Relaxed structures: Cd2SeTe

Films of Cd2SeTe with (110) faces were cut to different thicknesses. Each has the bulk's composition, and bare surfaces. The in-plane lattice was held at the bulk's, and all atoms relaxed.

Cd2SeTe (I-42d), relaxed in BLYP (SIESTA):
{"group": "I-42d", "cell": {"a": 6.573, "c": 13.114}, "sites": [["Cd", "8d", 0.2293, 0.75, 0.625], ["Se", "4b", 0, 0, 0.5], ["Te", "4a", 0, 0, 0]]}

The (110) surface of Cd2SeTe (I-42d), 4.4 Å film, relaxed in HSE06 (VASP):
8
Lattice="7.7758 -0.0014 0 -2.5852 7.3335 0 0 0 15.4137" pbc="T T F"
Te 2.782 3.532 6.219
Se -2.389 7.196 6.505
Cd 5.032 4.741 7.333
Cd 2.366 1.029 7.369
Cd 1.074 4.695 8.044
Cd 6.324 1.075 8.08
Se -1.097 3.529 8.909
Te 1.489 7.199 9.194

The (110) surface of Cd2SeTe (I-42d), 4.4 Å film, relaxed in PBEsol (VASP):
8
Lattice="7.6992 0 0 -2.5585 7.2617 0 0 0 15.4137" pbc="T T F"
Te 2.756 3.499 6.216
Se -2.363 7.122 6.484
Cd 4.985 4.693 7.349
Cd 2.338 1.024 7.385
Cd 1.059 4.655 8.029
Cd 6.265 1.062 8.065
Se -1.084 3.492 8.93
Te 1.477 7.13 9.198

The (110) surface of Cd2SeTe (I-42d), 4.4 Å film, relaxed in r2SCAN (VASP):
8
Lattice="7.7705 -0.0022 0 -2.5842 7.3282 0 0 0 15.4137" pbc="T T F"
Te 2.784 3.524 6.21
Se -2.384 7.189 6.499
Cd 5.024 4.739 7.345
Cd 2.36 1.032 7.39
Cd 1.068 4.696 8.024
Cd 6.316 1.075 8.068
Se -1.092 3.525 8.915
Te 1.492 7.188 9.204

The (110) surface of Cd2SeTe (I-42d), 4.4 Å film, relaxed in BLYP (SIESTA):
8
Lattice="8.0329 0.0067 0 -2.663 7.5787 0 0 0 15.4137" pbc="T T F"
Te 2.874 3.66 6.168
Se -2.466 7.438 6.44
Cd 5.214 4.902 7.321
Cd 2.444 1.063 7.353
Cd 6.546 1.113 8.093
Cd 1.113 4.853 8.06
Se -1.135 3.649 8.974
Te 1.542 7.45 9.246

The (110) surface of Cd2SeTe (I-42d), 6.7 Å film, relaxed in HSE06 (VASP):
12
Lattice="7.7758 -0.0014 0 -2.5852 7.3335 0 0 0 17.6383" pbc="T T F"
Te 2.599 3.697 6.294
Se -2.568 7.288 6.527
Cd 2.329 1.032 6.958
Cd 5.054 4.743 7.066
Cd 6.741 0.83 8.814
Se -1.135 3.555 8.819
Cd 1.467 4.365 8.825
Te 1.465 7.218 8.819
Cd 4.992 4.655 10.572
Cd 2.396 1.126 10.681
Se 2.644 3.665 11.111
Te 5.163 7.318 11.344

The (110) surface of Cd2SeTe (I-42d), 6.7 Å film, relaxed in PBEsol (VASP):
12
Lattice="7.6992 0 0 -2.5585 7.2617 0 0 0 17.6383" pbc="T T F"
Te 2.569 3.669 6.311
Se 5.145 7.223 6.514
Cd 2.291 1.032 7.015
Cd 4.999 4.707 7.121
Cd 6.697 0.806 8.807
Se -1.1 3.504 8.819
Cd 1.477 4.308 8.831
Te 1.469 7.136 8.819
Cd 4.933 4.614 10.518
Cd 2.358 1.128 10.623
Se 2.609 3.64 11.124
Te 5.104 7.25 11.328

The (110) surface of Cd2SeTe (I-42d), 6.7 Å film, relaxed in r2SCAN (VASP):
12
Lattice="7.7705 -0.0022 0 -2.5842 7.3282 0 0 0 17.6383" pbc="T T F"
Te 2.596 3.693 6.277
Se 5.2 7.284 6.53
Cd 2.321 1.038 6.983
Cd 5.038 4.744 7.091
Cd 6.752 0.824 8.827
Se -1.126 3.547 8.819
Cd 1.476 4.35 8.812
Te 1.474 7.204 8.819
Cd 4.98 4.661 10.548
Cd 2.386 1.129 10.655
Se 2.638 3.664 11.109
Te 5.159 7.314 11.362

The (110) surface of Cd2SeTe (I-42d), 6.7 Å film, relaxed in BLYP (SIESTA):
12
Lattice="8.0329 0.0067 0 -2.663 7.5787 0 0 0 17.6383" pbc="T T F"
Te 2.684 3.828 6.209
Se 5.374 7.547 6.438
Cd 2.408 1.062 6.883
Cd 5.239 4.906 6.993
Cd 6.965 0.859 8.815
Se -1.162 3.669 8.819
Cd 1.526 4.517 8.824
Te 1.518 7.465 8.819
Cd 5.168 4.807 10.646
Cd 2.484 1.169 10.756
Se 2.723 3.801 11.201
Te 5.337 7.574 11.429

The (110) surface of Cd2SeTe (I-42d), 8.9 Å film, relaxed in HSE06 (VASP):
16
Lattice="7.7758 -0.0014 0 -2.5852 7.3335 0 0 0 19.8628" pbc="T T F"
Te 2.615 3.683 6.293
Se -2.551 7.278 6.4
Cd 2.282 1.046 7.071
Cd 5.004 4.802 7.192
Cd 6.62 0.924 8.53
Cd 1.385 4.415 8.705
Se -1.185 3.59 8.894
Te 1.413 7.257 8.928
Te -2.475 7.257 10.935
Se 2.703 3.589 10.969
Cd 5.273 4.415 11.158
Cd 2.732 0.925 11.333
Cd 1.116 4.803 12.671
Cd 6.17 1.045 12.792
Se 1.337 7.278 13.463
Te -1.273 3.683 13.57

The (110) surface of Cd2SeTe (I-42d), 8.9 Å film, relaxed in PBEsol (VASP):
16
Lattice="7.6992 0 0 -2.5585 7.2617 0 0 0 19.8628" pbc="T T F"
Te 2.584 3.65 6.319
Se -2.528 7.209 6.396
Cd 2.241 1.046 7.147
Cd 4.941 4.769 7.252
Cd 6.566 0.909 8.527
Cd 1.381 4.366 8.722
Se -1.164 3.547 8.909
Te 1.412 7.182 8.96
Te -2.438 7.182 10.902
Se 2.686 3.547 10.953
Cd 5.231 4.366 11.141
Cd 2.716 0.909 11.336
Cd 1.092 4.769 12.611
Cd 6.091 1.046 12.716
Te -1.265 3.65 13.544
Se 1.321 7.209 13.466

The (110) surface of Cd2SeTe (I-42d), 8.9 Å film, relaxed in r2SCAN (VASP):
16
Lattice="7.7705 -0.0022 0 -2.5842 7.3282 0 0 0 19.8628" pbc="T T F"
Te 2.613 3.679 6.289
Se -2.55 7.274 6.389
Cd 2.267 1.053 7.103
Cd 4.988 4.809 7.222
Cd 6.622 0.921 8.524
Cd 1.389 4.404 8.704
Se -1.18 3.584 8.9
Te 1.418 7.247 8.937
Te -2.467 7.248 10.926
Se 2.706 3.583 10.963
Cd 5.275 4.403 11.158
Cd 2.737 0.922 11.339
Cd 1.103 4.81 12.641
Cd 6.153 1.052 12.759
Se 1.335 7.273 13.474
Te -1.272 3.681 13.574

The (110) surface of Cd2SeTe (I-42d), 8.9 Å film, relaxed in BLYP (SIESTA):
16
Lattice="8.0329 0.0067 0 -2.663 7.5787 0 0 0 19.8628" pbc="T T F"
Te 2.7 3.814 6.163
Se -2.635 7.528 6.273
Cd 2.369 1.076 6.957
Cd 5.191 4.959 7.077
Cd 6.838 0.962 8.479
Cd 1.427 4.573 8.642
Se -1.225 3.71 8.866
Te 1.466 7.506 8.891
Se 2.792 3.713 10.996
Te -2.551 7.503 10.972
Cd 5.443 4.576 11.221
Cd 2.822 0.958 11.384
Cd 1.175 4.955 12.786
Cd 6.386 1.079 12.906
Se 1.381 7.532 13.59
Te -1.316 3.811 13.7
